Relaxed structures: Hf3ZrO8

One point defect at a time was put into Hf3ZrO8: O vacancy (site 1 of 6); O vacancy (site 3 of 6). The perfect cell has 24 atoms. Its lattice was held, and the atoms relaxed.

A neutral O vacancy (site 1 of 6) in Hf3ZrO8 (Amm2), 24-atom cell, relaxed in PBE:
23
Lattice="0 7.2161 0 7.2181 0 0 -3.609 3.6081 -5.2688" pbc="T T T"
Hf 3.609 7.201 -5.242
O -1.775 7.122 -4.25
O 1.775 7.122 -4.25
O -1.796 3.679 -4.237
O 1.796 3.679 -4.237
O 0 9.006 -3.654
O 3.609 5.431 -3.647
O 3.609 8.982 -3.65
Hf -1.752 5.412 -2.672
Hf 1.752 5.412 -2.672
Hf 1.789 1.809 -2.61
Hf 5.429 1.809 -2.61
O 1.8 3.607 -1.62
O 5.418 3.607 -1.62
O 1.777 7.222 -1.626
O 5.441 7.222 -1.626
O 0 1.819 -1.031
O 3.609 1.811 -0.978
O 0 5.402 -1.041
O 3.609 5.418 -1.008
Zr 0 0.019 -0.007
Hf 3.609 3.634 -0.017
Zr 3.609 7.217 -0.004

A neutral O vacancy (site 3 of 6) in Hf3ZrO8 (Amm2), 24-atom cell, relaxed in PBE:
23
Lattice="0 7.2161 0 7.2181 0 0 -3.609 3.6081 -5.2688" pbc="T T T"
Zr 0.011 3.608 -5.263
Zr 3.598 3.608 -5.263
O -1.805 3.608 -4.285
O 1.805 3.608 -4.256
O -1.805 7.216 -4.245
O 1.805 7.216 -4.232
O -0.003 5.44 -3.646
O 3.612 5.44 -3.646
O -0.003 8.992 -3.646
O 3.612 8.992 -3.646
Hf -1.805 5.426 -2.658
Hf -1.805 9.006 -2.658
Hf 1.805 5.461 -2.597
Hf 1.805 8.972 -2.597
O 1.805 3.608 -1.624
O 5.414 3.608 -1.616
O 5.414 7.216 -1.618
O 0.082 1.793 -1.026
O 3.527 1.793 -1.026
O 0.082 5.423 -1.026
O 3.527 5.423 -1.026
Hf 0.015 3.608 -0.003
Hf 3.594 3.608 -0.003
